Relaxed structures: Ag5NiSn2

Hydrostatic pressure was applied to Ag5NiSn2. The atoms and the lattice relaxed at each pressure.

Ag5NiSn2 (Pmm2), relaxed in r2SCAN (VASP):
{"group": "Pmm2", "cell": {"a": 4.679, "b": 5.804, "c": 5.217}, "sites": [["Ag", "1c", 0.5, 0, 0.6723], ["Ag", "2g", 0, 0.2578, 0.845], ["Ag", "2h", 0.5, 0.2557, 0.1555], ["Ni", "1b", 0, 0.5, 0.3653], ["Sn", "1a", 0, 0, 0.3314], ["Sn", "1d", 0.5, 0.5, 0.6302]]}

Ag5NiSn2 (Pmm2), relaxed in vdW-DF2 (SIESTA):
{"group": "Pmm2", "cell": {"a": 4.925, "b": 6.119, "c": 5.611}, "sites": [["Ag", "1c", 0.5, 0, 0.6914], ["Ag", "2g", 0, 0.2591, 0.8516], ["Ag", "2h", 0.5, 0.2559, 0.1512], ["Ni", "1b", 0, 0.5, 0.3423], ["Sn", "1a", 0, 0, 0.3466], ["Sn", "1d", 0.5, 0.5, 0.614]]}

Ag5NiSn2 (Pmm2), at 3 GPa, relaxed in LDA (VASP):
{"group": "Pmm2", "cell": {"a": 4.56, "b": 5.636, "c": 5.057}, "sites": [["Ag", "1c", 0.5, 0, 0.6719], ["Ag", "2g", 0, 0.2576, 0.8452], ["Ag", "2h", 0.5, 0.2548, 0.1566], ["Ni", "1b", 0, 0.5, 0.356], ["Sn", "1a", 0, 0, 0.3344], ["Sn", "1d", 0.5, 0.5, 0.6341]]}

Ag5NiSn2 (Pmm2), at 3 GPa, relaxed in vdW-DF2 (SIESTA):
{"group": "Pmm2", "cell": {"a": 4.884, "b": 6.034, "c": 5.477}, "sites": [["Ag", "1c", 0.5, 0, 0.6848], ["Ag", "2g", 0, 0.2587, 0.8505], ["Ag", "2h", 0.5, 0.2555, 0.1523], ["Ni", "1b", 0, 0.5, 0.3442], ["Sn", "1a", 0, 0, 0.3443], ["Sn", "1d", 0.5, 0.5, 0.6211]]}

Ag5NiSn2 (Pmm2), at 6 GPa, relaxed in LDA (VASP):
{"group": "Pmm2", "cell": {"a": 4.536, "b": 5.599, "c": 5.017}, "sites": [["Ag", "1c", 0.5, 0, 0.6709], ["Ag", "2g", 0, 0.2574, 0.8451], ["Ag", "2h", 0.5, 0.2547, 0.1569], ["Ni", "1b", 0, 0.5, 0.355], ["Sn", "1a", 0, 0, 0.3347], ["Sn", "1d", 0.5, 0.5, 0.6355]]}

Ag5NiSn2 (Pmm2), at 6 GPa, relaxed in vdW-DF2 (SIESTA):
{"group": "Pmm2", "cell": {"a": 4.839, "b": 5.963, "c": 5.39}, "sites": [["Ag", "1c", 0.5, 0, 0.6819], ["Ag", "2g", 0, 0.2585, 0.8495], ["Ag", "2h", 0.5, 0.2551, 0.1532], ["Ni", "1b", 0, 0.5, 0.3452], ["Sn", "1a", 0, 0, 0.3428], ["Sn", "1d", 0.5, 0.5, 0.6247]]}

Ag5NiSn2 (Pmm2), at 9 GPa, relaxed in LDA (VASP):
{"group": "Pmm2", "cell": {"a": 4.514, "b": 5.565, "c": 4.98}, "sites": [["Ag", "1c", 0.5, 0, 0.6703], ["Ag", "2g", 0, 0.2572, 0.8448], ["Ag", "2h", 0.5, 0.2546, 0.1572], ["Ni", "1b", 0, 0.5, 0.3541], ["Sn", "1a", 0, 0, 0.3348], ["Sn", "1d", 0.5, 0.5, 0.6367]]}

Ag5NiSn2 (Pmm2), at 9 GPa, relaxed in vdW-DF2 (SIESTA):
{"group": "Pmm2", "cell": {"a": 4.798, "b": 5.899, "c": 5.326}, "sites": [["Ag", "1c", 0.5, 0, 0.6791], ["Ag", "2g", 0, 0.2581, 0.8492], ["Ag", "2h", 0.5, 0.255, 0.1533], ["Ni", "1b", 0, 0.5, 0.3474], ["Sn", "1a", 0, 0, 0.3418], ["Sn", "1d", 0.5, 0.5, 0.6268]]}

Ag5NiSn2 (Pmm2), at 12 GPa, relaxed in LDA (VASP):
{"group": "Pmm2", "cell": {"a": 4.493, "b": 5.535, "c": 4.948}, "sites": [["Ag", "1c", 0.5, 0, 0.6698], ["Ag", "2g", 0, 0.2571, 0.8446], ["Ag", "2h", 0.5, 0.2545, 0.1575], ["Ni", "1b", 0, 0.5, 0.3534], ["Sn", "1a", 0, 0, 0.3349], ["Sn", "1d", 0.5, 0.5, 0.6377]]}

Ag5NiSn2 (Pmm2), at 12 GPa, relaxed in r2SCAN (VASP):
{"group": "Pmm2", "cell": {"a": 4.565, "b": 5.623, "c": 5.028}, "sites": [["Ag", "1c", 0.5, 0, 0.6689], ["Ag", "2g", 0, 0.2571, 0.8445], ["Ag", "2h", 0.5, 0.255, 0.1573], ["Ni", "1b", 0, 0.5, 0.3575], ["Sn", "1a", 0, 0, 0.3336], ["Sn", "1d", 0.5, 0.5, 0.6365]]}

Ag5NiSn2 (Pmm2), at 12 GPa, relaxed in vdW-DF2 (SIESTA):
{"group": "Pmm2", "cell": {"a": 4.755, "b": 5.851, "c": 5.273}, "sites": [["Ag", "1c", 0.5, 0, 0.6778], ["Ag", "2g", 0, 0.2578, 0.8484], ["Ag", "2h", 0.5, 0.2551, 0.1541], ["Ni", "1b", 0, 0.5, 0.347], ["Sn", "1a", 0, 0, 0.341], ["Sn", "1d", 0.5, 0.5, 0.6292]]}
